Computed properties of Pb2Li2STeF2 (P4mm)

Pb2Li2STeF2 was modelled from Ba2Cu2STeF2 (P4mm) by replacing Cu by Li, then replacing Ba by Pb.

VASP relaxed the cell in r2SCAN+rVV10, with PBE PAW potentials (Li_sv, F, S, Te, Pb_d), a 520 eV cutoff, Gaussian smearing of 0.02 eV. That geometry also served for the hybrid HSE06 (VASP). A copy was also relaxed with rev-vdW-DF2 (VASP).

Computing times, on virtual CPUs of a shared Intel Xeon server
Method | k-points | One run
r2SCAN+rVV10 (VASP) | 6×6×3 | not given
rev-vdW-DF2 (VASP) | 6×6×3 | not given
GLLB-SC (GPAW) | 6×6×3 | 78 s on 2 CPUs
TASK (VASP) | 6×6×3 | not given
B3LYP (VASP) | 4×4×2 | not given
HSE06 (VASP) | 4×4×2 | not given
HSE06+BSE (VASP) | 7×7×3 | not given
One run is the wall time to compute the 8-atom cell from scratch, at fixed geometry with those k-points, plus any analysis of its bands, orbitals and charges, which differs between methods. The time of a method with +BSE in its name includes its semilocal bands and screening, but not the run whose gap it borrows.

Spin-orbit coupling is left out of the properties listed below, though the crystal holds Pb and Te. The formation energy's elemental references include the S8 molecule. Optical values are for the mean permittivity over polarisations, from direct transitions, broadened by 0.1 eV or more, and lack excitons, local fields and phonons. They have a k-mesh of their own (14×14×8), which can leave them a few per cent off. For HSE06 they come from the transitions of r2SCAN+rVV10, all moved by the difference between the direct gaps, which can jump by a few tenths of an eV where that gap changes its k-point or its bands. The onset of absorption is not the band gap. In tests on known crystals, it was typically 23% too low in PBEsol and 8% too low in r2SCAN, but 9% too high with the hybrid HSE06.

Tetragonal, P4mm (No. 99), with a = 4.125 Å, c = 9.204 Å
F 2c (0, 1/2, 0.166)
S 1b (1/2, 1/2, 0.850)
Li 2c (0, 1/2, 0.708)
Te 1a (0, 0, 0.507)
Pb 1a (0, 0, 0.016), 1b (1/2, 1/2, 0.335)

Band gap (eV): r2SCAN+rVV10 gives 1.24, HSE06 gives 1.58, rev-vdW-DF2 gives 0.88
Formation energy (eV/atom): r2SCAN+rVV10 gives −1.604, rev-vdW-DF2 gives −1.482
Volume per atom (Å³): r2SCAN+rVV10 gives 19.58, rev-vdW-DF2 gives 19.85
Onset of strong absorption (10 per μm), in eV: r2SCAN+rVV10 gives 3.03, HSE06 gives 3.40, rev-vdW-DF2 gives 2.60

In r2SCAN+rVV10 the gap is indirect; the valence edge is mainly Te p; the conduction edge is mainly Pb p. TASK in the program VASP disagrees on the band gap, giving 2.11 eV. GLLB-SC in the program GPAW disagrees on the band gap, giving 2.09 eV.